Relaxed structures: LiSbTi2S6

A uniaxial stress strained LiSbTi2S6 along [0001]. Positive strain is tensile. Indices refer to the conventional cell of the ordered crystal (R3). The atoms and the rest of the lattice relaxed, so that the only stress is the imposed one.

LiSbTi2S6 (R3), -0.75% uniaxial strain along [0001], relaxed in PBE (VASP):
{"group": "R3", "cell": {"a": 6.294, "c": 17.703}, "sites": [["Li", "3a", 0, 0, 0.353], ["S", "9b", 0.0121, 0.6518, 0.4223], ["S", "9b", 0.0514, 0.3458, 0.9124], ["Sb", "3a", 0, 0, 0.6474], ["Ti", "3a", 0, 0, 0.1532], ["Ti", "3a", 0, 0, 0.8424]]}

LiSbTi2S6 (R3), +0.75% uniaxial strain along [0001], relaxed in PBE (VASP):
{"group": "R3", "cell": {"a": 6.266, "c": 17.971}, "sites": [["Li", "3a", 0, 0, 0.6473], ["S", "9b", 0.0121, 0.3831, 0.4211], ["S", "9b", 0.027, 0.6818, 0.9101], ["Sb", "3a", 0, 0, 0.3537], ["Ti", "3a", 0, 0, 0.1586], ["Ti", "3a", 0, 0, 0.8466]]}

LiSbTi2S6 (R3), +1.5% uniaxial strain along [0001], relaxed in PBE (VASP):
{"group": "R3", "cell": {"a": 6.253, "c": 18.105}, "sites": [["Li", "3a", 0, 0, 0.3525], ["S", "9b", 0.0116, 0.6514, 0.4238], ["S", "9b", 0.0489, 0.3452, 0.9122], ["Sb", "3a", 0, 0, 0.6451], ["Ti", "3a", 0, 0, 0.1534], ["Ti", "3a", 0, 0, 0.8407]]}

LiSbTi2S6 (R3), +1.5% uniaxial strain along [0001], other dimensions held, relaxed in PBE (VASP):
{"group": "R3", "cell": {"a": 6.28, "c": 18.105}, "sites": [["Li", "3a", 0, 0, 0.3533], ["S", "9b", 0.0118, 0.6499, 0.4238], ["S", "9b", 0.0485, 0.3454, 0.9119], ["Sb", "3a", 0, 0, 0.6451], ["Ti", "3a", 0, 0, 0.1532], ["Ti", "3a", 0, 0, 0.8411]]}
